Relaxed structures: PbSiP2

Biaxial strain was applied to PbSiP2 in the (0001) plane. Positive strain is tensile. Indices refer to the conventional cell of the ordered crystal (P3m1). The atoms and the rest of the lattice relaxed, so that the only stress is the imposed one.

PbSiP2 (P3m1), -0.5% biaxial strain in the (0001) plane, relaxed in PBE+D3(BJ) (VASP):
{"group": "P3m1", "cell": {"a": 3.701, "c": 8.469}, "sites": [["P", "1a", 0, 0, 0.3002], ["P", "1b", "1/3", "2/3", 0.9287], ["Pb", "1b", "1/3", "2/3", 0.4813], ["Si", "1a", 0, 0, 0.0398]]}

PbSiP2 (P3m1), -1% biaxial strain in the (0001) plane, relaxed in PBE+D3(BJ) (VASP):
{"group": "P3m1", "cell": {"a": 3.683, "c": 8.477}, "sites": [["P", "1a", 0, 0, 0.2999], ["P", "1b", "1/3", "2/3", 0.9283], ["Pb", "1b", "1/3", "2/3", 0.482], ["Si", "1a", 0, 0, 0.0399]]}

PbSiP2 (P3m1), -1.5% biaxial strain in the (0001) plane, relaxed in PBE+D3(BJ) (VASP):
{"group": "P3m1", "cell": {"a": 3.664, "c": 8.484}, "sites": [["P", "1a", 0, 0, 0.2996], ["P", "1b", "1/3", "2/3", 0.9278], ["Pb", "1b", "1/3", "2/3", 0.4827], ["Si", "1a", 0, 0, 0.0399]]}

PbSiP2 (P3m1), -1.5% biaxial strain in the (0001) plane, other dimensions held, relaxed in PBE+D3(BJ) (VASP):
{"group": "P3m1", "cell": {"a": 3.664, "c": 8.458}, "sites": [["P", "1a", 0, 0, 0.2999], ["P", "1b", "1/3", "2/3", 0.9271], ["Pb", "1b", "1/3", "2/3", 0.4835], ["Si", "1a", 0, 0, 0.0395]]}
